Relaxed structures: CdFe2O4

One point defect at a time was put into CdFe2O4: O interstitial; F interstitial. The perfect cell has 28 atoms. Its lattice was held, and the atoms relaxed.

CdFe2O4 (I41/amd), spin-polarized, relaxed in r2SCAN+rVV10:
{"group": "I4_1/amd", "origin": 2, "cell": {"a": 6.1, "c": 8.804}, "sites": [["Cd", "4a", 0, 0.25, 0.875], ["Fe", "8d", 0, 0, 0.5], ["O", "16h", 0, 0.0329, 0.2694]]}

A neutral O interstitial in CdFe2O4 (I41/amd), 28-atom cell, spin-polarized, relaxed in r2SCAN:
29
Lattice="0 4.3275 -4.3275 0 4.3275 4.3275 8.8227 0 0" pbc="T T T"
O 0.894 3.377 -3.377
Fe 7.741 3.228 -3.228
O 5.679 3.131 -3.131
Fe 1.153 5.359 -3.124
O 3.221 5.457 -2.972
Cd 2.497 2.395 -2.395
Cd 6.709 6.462 -2.134
O 0.686 1.496 -1.496
O 7.518 3.208 -1.266
O 5.71 1.248 -1.248
Fe 7.655 1.08 -1.08
Fe 5.562 3.268 -1.078
O 1.31 5.46 -1.133
O 3.221 7.3 -1.13
Fe 3.376 5.331 -1.004
Fe 1.153 7.452 -1.031
O 5.403 5.26 -0.933
O 3.558 3.329 -0.843
O 1.648 0.743 -0.743
Cd 4.423 0.049 -0.049
Cd 0.03 4.216 0.112
O 8.005 1.006 0.862
O 5.417 3.353 0.974
O 3.558 5.17 0.998
Fe 5.562 5.406 1.06
O 7.518 5.594 1.119
Fe 3.395 3.154 1.174
O 1.361 3.033 1.295
O 8.005 3.466 3.321

A neutral O interstitial in CdFe2O4 (I41/amd), 28-atom cell, spin-polarized, relaxed in PBEsol:
29
Lattice="0 4.2587 -4.2587 0 4.2587 4.2587 8.9064 0 0" pbc="T T T"
O 0.884 3.331 -3.331
Fe 7.815 3.188 -3.188
O 5.737 3.076 -3.076
Fe 1.159 5.268 -3.062
O 3.23 5.329 -2.887
Cd 2.534 2.398 -2.398
Cd 6.786 6.363 -2.105
O 0.694 1.505 -1.505
O 7.575 3.157 -1.252
O 5.781 1.23 -1.23
Fe 7.753 1.085 -1.085
Fe 5.617 3.213 -1.057
O 1.288 5.362 -1.104
O 3.23 7.146 -1.071
Fe 3.403 5.231 -0.972
Fe 1.159 7.321 -1.009
O 5.491 5.162 -0.904
O 3.614 3.3 -0.841
O 1.578 0.727 -0.727
Cd 4.477 0.045 -0.045
Cd 0.023 4.125 0.133
O 8.11 1.019 0.821
O 5.441 3.292 0.966
O 3.614 5.1 0.958
Fe 5.617 5.315 1.046
O 7.575 5.511 1.102
Fe 3.425 3.089 1.17
O 1.409 2.968 1.29
O 8.11 3.438 3.24

A neutral O interstitial in CdFe2O4 (I41/amd), 28-atom cell, spin-polarized, relaxed in r2SCAN+rVV10:
29
Lattice="0 4.3137 -4.3137 0 4.3137 4.3137 8.8044 0 0" pbc="T T T"
O 0.886 3.367 -3.367
Fe 7.721 3.224 -3.224
O 5.662 3.124 -3.124
Fe 1.151 5.343 -3.116
O 3.212 5.43 -2.957
Cd 2.497 2.4 -2.4
Cd 6.697 6.436 -2.122
O 0.691 1.497 -1.497
O 7.502 3.205 -1.265
O 5.702 1.245 -1.245
Fe 7.643 1.082 -1.082
Fe 5.549 3.257 -1.074
O 1.307 5.438 -1.125
O 3.212 7.271 -1.116
Fe 3.363 5.306 -0.992
Fe 1.151 7.43 -1.029
O 5.385 5.244 -0.93
O 3.55 3.307 -0.832
O 1.657 0.745 -0.745
Cd 4.411 0.055 -0.055
Cd 0.03 4.199 0.115
O 7.989 1.009 0.856
O 5.409 3.338 0.975
O 3.55 5.146 1.006
Fe 5.549 5.388 1.057
O 7.502 5.579 1.109
Fe 3.392 3.137 1.177
O 1.361 3.023 1.291
O 7.989 3.458 3.305

A neutral O interstitial in CdFe2O4 (I41/amd), 28-atom cell, spin-polarized, relaxed in HSE06:
29
Lattice="0 4.3406 -4.3406 0 4.3406 4.3406 8.7714 0 0" pbc="T T T"
O 0.906 3.385 -3.385
Fe 7.696 3.243 -3.243
O 5.647 3.132 -3.132
Fe 1.153 5.375 -3.135
O 3.213 5.493 -2.992
Cd 2.479 2.384 -2.384
Cd 6.668 6.49 -2.149
O 0.69 1.483 -1.483
O 7.481 3.2 -1.262
O 5.661 1.248 -1.248
O 3.213 7.332 -1.152
Fe 7.607 1.089 -1.089
Fe 5.53 3.277 -1.08
O 1.303 5.486 -1.145
Fe 3.368 5.362 -1.022
Fe 1.153 7.476 -1.034
O 3.528 3.356 -0.854
O 5.381 5.277 -0.937
O 1.63 0.732 -0.732
Cd 4.4 0.037 -0.037
Cd 0.032 4.241 0.1
O 7.942 0.988 0.874
O 5.389 3.371 0.97
O 3.528 5.195 0.985
Fe 5.53 5.421 1.063
O 7.481 5.602 1.14
Fe 3.371 3.177 1.164
O 1.337 3.041 1.299
O 7.942 3.466 3.352

A neutral F interstitial in CdFe2O4 (I41/amd), 28-atom cell, spin-polarized, relaxed in r2SCAN:
29
Lattice="0 4.3275 -4.3275 0 4.3275 4.3275 8.8227 0 0" pbc="T T T"
Fe 1.051 5.368 -3.199
O 3.097 5.437 -3.025
Cd 6.742 6.32 -2.076
O 0.475 5.834 -1.422
O 7.446 3.12 -1.269
F 2.03 4.063 -1.151
O 3.123 7.288 -1.159
Fe 5.594 3.045 -1.1
Fe 3.461 5.399 -1.095
O 5.366 4.98 -1.017
O 3.903 2.728 -0.835
Cd 0.045 4.26 -0.011
O 7.837 0.918 0.794
O 3.538 5.142 0.872
Fe 7.664 7.587 0.916
O 0.869 7.674 0.852
Fe 3.372 3.119 1.057
O 5.411 3.316 1.107
Fe 5.593 5.255 1.082
O 7.567 5.563 1.136
O 5.651 7.311 1.129
O 1.402 3.12 1.199
Cd 2.258 6.455 2.025
Fe 7.821 5.442 3.147
O 5.781 5.488 3.077
Fe 1.064 3.271 3.174
O 7.775 3.515 3.294
O 0.97 5.293 3.35
Cd 4.404 4.333 4.296

A neutral F interstitial in CdFe2O4 (I41/amd), 28-atom cell, spin-polarized, relaxed in PBEsol (doubtful: the cells may be in different spin or electronic states, so their differences needn't come from the stated change):
29
Lattice="0 4.2587 -4.2587 0 4.2587 4.2587 8.9064 0 0" pbc="T T T"
Fe 1.086 5.242 -3.119
O 3.106 5.35 -3.083
Cd 6.834 6.272 -2.125
O 0.345 5.833 -1.382
F 1.823 4.008 -1.312
O 7.594 3.019 -1.198
O 3.194 7.095 -1.155
O 5.891 1.172 -1.111
Fe 3.551 5.148 -1.128
Fe 5.695 3.066 -1.042
O 5.519 4.995 -0.976
O 3.919 2.988 -0.945
Cd 4.49 8.413 -0.017
Cd 0.01 4.209 0.052
O 7.989 0.912 0.743
O 0.898 7.48 0.679
O 5.549 3.255 0.893
O 3.621 5.022 0.887
Fe 3.438 3.038 1.044
Fe 7.79 7.417 0.99
Fe 5.627 5.223 1.078
O 1.421 3.129 1.256
O 7.646 5.437 1.282
O 5.748 7.197 1.275
Cd 2.267 6.278 2.002
Fe 1.081 3.209 3.096
O 0.825 5.151 3.215
Fe 7.784 5.325 3.163
O 7.724 3.524 3.326

A neutral F interstitial in CdFe2O4 (I41/amd), 28-atom cell, spin-polarized, relaxed in r2SCAN+rVV10:
29
Lattice="0 4.3137 -4.3137 0 4.3137 4.3137 8.8044 0 0" pbc="T T T"
Fe 1.045 5.354 -3.188
O 3.081 5.416 -3.013
Cd 6.72 6.301 -2.062
O 0.493 5.811 -1.404
O 7.428 3.117 -1.269
O 3.118 7.275 -1.156
Fe 5.581 3.028 -1.073
F 2.035 4.033 -1.133
Fe 3.444 5.389 -1.092
O 5.343 4.966 -1.022
O 3.895 2.685 -0.827
Cd 0.041 4.237 -0.008
O 7.821 0.927 0.792
O 3.533 5.119 0.874
Fe 7.641 7.573 0.914
O 0.864 7.653 0.857
Fe 3.356 3.11 1.049
O 5.413 3.298 1.077
Fe 5.581 5.249 1.07
O 7.556 5.551 1.124
O 5.635 7.287 1.118
O 1.394 3.111 1.201
Cd 2.255 6.433 2.009
Fe 7.811 5.432 3.126
O 5.78 5.456 3.06
Fe 1.062 3.265 3.172
O 7.767 3.506 3.277
O 0.973 5.283 3.342
Cd 4.395 4.331 4.282

A neutral F interstitial in CdFe2O4 (I41/amd), 28-atom cell, spin-polarized, relaxed in HSE06:
29
Lattice="0 4.3406 -4.3406 0 4.3406 4.3406 8.7714 0 0" pbc="T T T"
Fe 1.031 5.407 -3.223
O 3.088 5.484 -3.044
Cd 6.677 6.367 -2.107
O 0.567 5.831 -1.414
O 7.403 3.108 -1.257
O 3.131 7.346 -1.199
Fe 5.559 3.036 -1.055
F 2.087 4.046 -1.126
Fe 3.426 5.449 -1.114
O 5.32 5.029 -1.024
O 3.896 2.694 -0.85
Cd 0.036 4.289 -0.035
O 7.777 0.908 0.819
O 3.513 5.162 0.868
O 0.88 7.715 0.871
Fe 3.321 3.153 1.045
O 5.408 3.326 1.011
Fe 7.624 7.597 0.955
Fe 5.55 5.306 1.061
O 1.357 3.138 1.197
O 7.531 5.574 1.152
O 5.613 7.335 1.16
Cd 2.218 6.454 2.031
O 5.74 5.471 3.072
Fe 1.044 3.281 3.194
Fe 7.748 5.423 3.171
O 7.732 3.486 3.334
O 0.951 5.309 3.363
Cd 4.38 4.343 4.334
